Ta4Cu5 (I4/mmm)

This crystal was derived from Ta4Co5 (I4/mmm) by replacing Co by Cu.

Structure relaxed by r2SCAN in the program VASP. Relaxed separately: PBEsol (Quantum ESPRESSO) and the machine-learned potential PET-OMat-S.

Computing times, on virtual CPUs of a shared Intel Xeon server
Method | k-points | One run
r2SCAN (VASP) | 8×8×8 | not given
PBEsol (Quantum ESPRESSO) | 8×8×8 | 4 min on 8 CPUs
MS-PBEl (VASP) | 8×8×8 | not given
PET-OMat-S | n/a | under 1 s on 1 CPU
One run is the wall time to compute the 9-atom cell from scratch, at fixed geometry with those k-points, plus any analysis of its bands, orbitals and charges, which differs between methods.

The density of states is a broadened average over interpolated bands, and can be 20% or more from the value at the Fermi level itself.

The crystal is tetragonal (I4/mmm). Its primitive cell in extended XYZ format, in Å:
9
Lattice="-4.3537 4.3537 1.7546 4.3537 -4.3537 1.7546 4.3537 4.3537 -1.7546" pbc="T T T"
Cu 0 0 0
Cu 2.905 2.905 0
Cu 1.449 1.449 1.755
Cu 1.449 -1.449 1.755
Cu -1.449 1.449 1.755
Ta 2.835 0 0
Ta 5.872 0 0
Ta 0 2.835 0
Ta 0 5.872 0

Formation energy (eV/atom): r2SCAN gives 0.171, PBEsol gives 0.147, PET-OMat-S gives 0.137
Volume per atom (Å³): r2SCAN gives 14.78, PBEsol gives 14.43, PET-OMat-S gives 15.04
Bulk modulus (GPa): PET-OMat-S gives 154
Density of states at E_F (states/eV per atom): r2SCAN gives 0.63, PBEsol gives 0.64

It has no band gap in r2SCAN, and the states at the Fermi level are mainly Ta d and Cu d.

At 0 K, PET-OMat-S finds no imaginary vibration in a supercell of 72 atoms. In r2SCAN it is unstable against its elements.